Relaxed structures: Bi3InTe6

Films of Bi3InTe6 were cut with (010) or (110) faces. Each has the bulk's composition, and bare surfaces. Indices refer to the conventional cell of the ordered crystal (Cmc21). The in-plane lattice was held at the bulk's, and all atoms relaxed.

The (010) surface of Bi3InTe6 (Cmc21), 7.6 Å film, relaxed in HSE06:
20
Lattice="12.494 0 0 0 7.3763 0 0 0 19.6348" pbc="T T F"
Te 2.068 1.153 6.106
Te 10.426 1.153 6.106
Te 6.247 1.796 6.866
Bi 0 2.659 7.466
Bi 3.997 0.009 7.875
Bi 8.497 0.009 7.875
Te 2.269 4.891 9.095
Te 10.225 4.891 9.095
Te 6.247 5.266 9.519
In 6.247 2.52 9.596
In 0 6.208 10.039
Te 0 1.577 10.116
Te 3.978 1.203 10.539
Te 8.516 1.203 10.539
Bi 2.25 3.697 11.759
Bi 10.244 3.697 11.759
Bi 6.247 6.347 12.168
Te 0 5.485 12.769
Te 4.179 4.841 13.529
Te 8.315 4.841 13.529

The (010) surface of Bi3InTe6 (Cmc21), 7.6 Å film, relaxed in PBEsol:
20
Lattice="12.3527 0 0 0 7.2871 0 0 0 19.6348" pbc="T T F"
Te 2.017 1.057 6.137
Te 10.336 1.057 6.137
Te 6.176 1.91 6.985
Bi 0 2.693 7.437
Bi 3.977 0.022 7.934
Bi 8.375 0.022 7.934
Te 2.292 4.792 8.985
Te 10.061 4.792 8.985
Te 6.176 5.227 9.555
In 6.176 2.479 9.742
In 0 6.123 9.893
Te 0 1.583 10.08
Te 3.885 1.148 10.65
Te 8.468 1.148 10.65
Bi 2.199 3.666 11.701
Bi 10.154 3.666 11.701
Bi 6.176 6.337 12.198
Te 0 5.554 12.65
Te 4.159 4.701 13.497
Te 8.193 4.701 13.497

The (010) surface of Bi3InTe6 (Cmc21), 7.6 Å film, relaxed in r2SCAN:
20
Lattice="12.4718 0 0 0 7.4298 0 0 0 19.6348" pbc="T T F"
Te 2.077 1.101 6.086
Te 10.395 1.101 6.086
Te 6.236 1.895 6.923
Bi 0 2.657 7.397
Bi 4.009 0.033 7.913
Bi 8.463 0.033 7.913
Te 2.281 4.93 9.025
Te 10.191 4.93 9.025
Te 6.236 5.298 9.575
In 6.236 2.545 9.676
In 0 6.26 9.959
Te 0 1.583 10.059
Te 3.955 1.215 10.61
Te 8.517 1.215 10.61
Bi 2.227 3.748 11.722
Bi 10.245 3.748 11.722
Bi 6.236 6.372 12.238
Te 0 5.61 12.711
Te 4.159 4.816 13.549
Te 8.313 4.816 13.549

The (110) surface of Bi3InTe6 (Cmc21), 9.6 Å film, relaxed in HSE06:
20
Lattice="10.0034 0 0 0 7.3763 0 0 0 21.9734" pbc="T T F"
Te 3.824 1.721 7.108
Te 8.929 1.839 7.104
Te 1.365 5.396 7.441
Te 6.686 5.646 7.386
In 1.446 2.674 8.235
Bi 6.956 3.166 8.879
Bi 3.526 6.81 8.887
Bi 8.895 6.76 8.984
Te 1.547 0.963 10.519
Te 8.938 4.125 10.834
Te 6.857 0.437 11.139
Te 4.244 4.651 11.454
Bi 6.9 3.071 12.99
Bi 2.265 3.122 13.086
Bi 8.838 6.854 13.095
In 4.345 6.362 13.738
Te 4.426 1.708 14.533
Te 9.109 1.958 14.588
Te 1.967 5.409 14.866
Te 6.865 5.527 14.869

The (110) surface of Bi3InTe6 (Cmc21), 9.6 Å film, relaxed in PBEsol:
20
Lattice="9.832 0 0 0 7.2871 0 0 0 21.9734" pbc="T T F"
Te 8.827 1.929 7.281
Te 6.35 5.616 7.431
Te 3.959 1.924 7.532
Te 1.604 5.334 7.715
In 1.403 2.67 8.691
Bi 6.557 3.067 9.016
Bi 8.783 6.696 9.002
Bi 3.974 6.64 9.092
Te 1.426 0.638 10.764
Te 8.885 4.112 10.933
Te 6.639 0.469 11.04
Te 4.266 4.281 11.21
Bi 1.718 2.996 12.881
Bi 6.741 3.052 12.971
Bi 8.967 6.711 12.957
In 4.288 6.314 13.282
Te 4.087 1.69 14.259
Te 1.732 5.568 14.441
Te 9.174 1.972 14.542
Te 6.697 5.573 14.692

The (110) surface of Bi3InTe6 (Cmc21), 9.6 Å film, relaxed in r2SCAN:
20
Lattice="10.0413 0 0 0 7.4298 0 0 0 21.9734" pbc="T T F"
Te 9.027 1.888 7.13
Te 3.935 1.78 7.214
Te 6.656 5.703 7.396
Te 1.451 5.407 7.51
In 1.511 2.681 8.336
Bi 6.974 3.19 8.879
Bi 3.644 6.833 8.941
Bi 8.926 6.82 8.982
Te 1.555 0.891 10.588
Te 8.979 4.189 10.865
Te 6.875 0.474 11.109
Te 4.258 4.606 11.385
Bi 2.169 3.118 13.032
Bi 6.929 3.105 12.991
Bi 8.88 6.905 13.094
In 4.302 6.396 13.637
Te 4.361 1.693 14.463
Te 9.199 1.988 14.577
Te 1.878 5.495 14.759
Te 6.827 5.603 14.844
